Crystal record: YAl5As5Se (P1)

YAl5As5Se was modelled from Sc6As5Se (C2/m) by replacing 83.3% of the Sc by Al in an ordered pattern, then replacing Sc by Y.

Method
The geometry is from r2SCAN (our DFT code, 500 eV cutoff). Values from PBEsol (our DFT code) and the machine-learned potential PET-OMat-S follow a separate relaxation.

Computing times, on virtual CPUs of a shared Intel Xeon server
Method | k-points | One run
r2SCAN (our DFT code) | 6×6×5 | 3.8 min on 2 CPUs
r2SCAN (VASP) | 6×6×5 | not given
PBEsol (our DFT code) | 6×6×5 | 4.1 min on 1 CPU
r2SCAN+SOC (our DFT code) | 6×6×5 | 4.7 min on 4 CPUs
HSE06 (our DFT code) | 6×6×5 | 2.3 min on 12 CPUs
PET-OMat-S | n/a | under 1 s on 1 CPU
One run is the wall time to compute the 12-atom cell from scratch, at fixed geometry with those k-points, plus any analysis of its bands, orbitals and charges, which differs between methods.

The density of states is a broadened average over interpolated bands, and can be 20% or more from the value at the Fermi level itself.

Properties
Property | Method and value
Formation energy (eV/atom) | r2SCAN gives −0.563, PBEsol gives −0.489, PET-OMat-S gives −0.448
Volume per atom (Å³) | r2SCAN gives 19.58, PBEsol gives 19.25, PET-OMat-S gives 19.92
Bulk modulus (GPa) | PET-OMat-S gives 74
Density of states within 0.4 eV of E_F (states/eV per atom) | r2SCAN gives 0.15, PBEsol gives 0.19

It has no band gap in r2SCAN. It has none in HSE06 either.

Stability
At 0 K, PET-OMat-S finds no imaginary vibration at the zone centre.

Structure
data_YAl5As5Se
_symmetry_space_group_name_H-M 'P1'
_symmetry_Int_Tables_number 1
_cell_length_a 6.593
_cell_length_b 6.596
_cell_length_c 6.618
_cell_angle_alpha 99.98
_cell_angle_beta 99.98
_cell_angle_gamma 119.56
loop_
_atom_site_label
_atom_site_fract_x
_atom_site_fract_y
_atom_site_fract_z
Al1 0.2406 0.2434 0.7484
Al2 0.7664 0.7634 0.2346
Al3 0.0734 0.4186 0.2425
Y1 0.9252 0.5824 0.7519
Al4 0.5864 0.932 0.7568
Al5 0.412 0.0681 0.2403
As1 0.0099 0.0265 0.0131
As2 0.6517 0.327 0.0188
As3 0.358 0.6664 0.0144
As4 0.8215 0.1358 0.4899
As5 0.179 0.8453 0.4858
Se1 0.4759 0.4911 0.5034